Monoclinic GeSn4SiN8 from first principles

This crystal was derived from GeSi5N8 (Pm; itself made from Si3N4 by substitution) by replacing 80% of the Si by Sn in an ordered pattern.

The geometry is from PBE (our DFT code, 420 eV cutoff) under symmetry constraints. Single-point runs followed with the hybrid HSE06@PBE (GPAW). Values from the machine-learned potential MACE-MPA-0 follow a separate relaxation.

Computing times, on virtual CPUs of a shared Intel Xeon (Granite Rapids) server
Method | k-points | One run
PBE (our DFT code) | 4×9×4 | 3.3 min on 1 CPU
HSE06@PBE (GPAW) | 2×5×2 | not given
MACE-MPA-0 | n/a | under 1 s on 1 CPU
One run is the wall time to compute the 14-atom cell from scratch, at fixed geometry with those k-points, plus any analysis of its bands, orbitals and charges, which differs between methods.

data_GeSn4SiN8
_symmetry_space_group_name_H-M 'Pm'
_symmetry_Int_Tables_number 6
_cell_length_a 8.581
_cell_length_b 3.303
_cell_length_c 8.611
_cell_angle_alpha 90
_cell_angle_beta 119.36
_cell_angle_gamma 90
loop_
_atom_site_label
_atom_site_fract_x
_atom_site_fract_y
_atom_site_fract_z
N1 0.3424 0 0.6669
N2 0.6472 0.5 0.3287
N3 0.357 0 0.2967
N4 0.0202 0.5 0.3144
N5 0.314 0.5 0.0074
N6 0.6594 0 0.0026
N7 0.6653 0.5 0.7124
N8 0.9837 0 0.6698
Sn1 0.1779 0 0.396
Sn2 0.7478 0.5 0.1575
Si1 0.4165 0.5 0.2396
Sn3 0.255 0 0.8505
Sn4 0.8267 0.5 0.5965
Ge1 0.587 0 0.7608

Property | Method and value
Band gap (eV) | PBE gives 0.66, HSE06@PBE gives 1.86
Formation energy (eV/atom) | PBE gives 0.124, MACE-MPA-0 gives −0.017
Volume per atom (Å³) | PBE gives 15.19, MACE-MPA-0 gives 15.14
Bulk modulus (GPa) | MACE-MPA-0 gives 139
Harmonic-mean electron mass (m_e) | PBE gives 0.160

In PBE the gap is direct; the valence edge is mainly N p; the conduction edge is mainly Sn s and N s.

At 0 K, MACE-MPA-0 finds no imaginary vibration in a supercell of 56 atoms. In PBE it is unstable against its elements.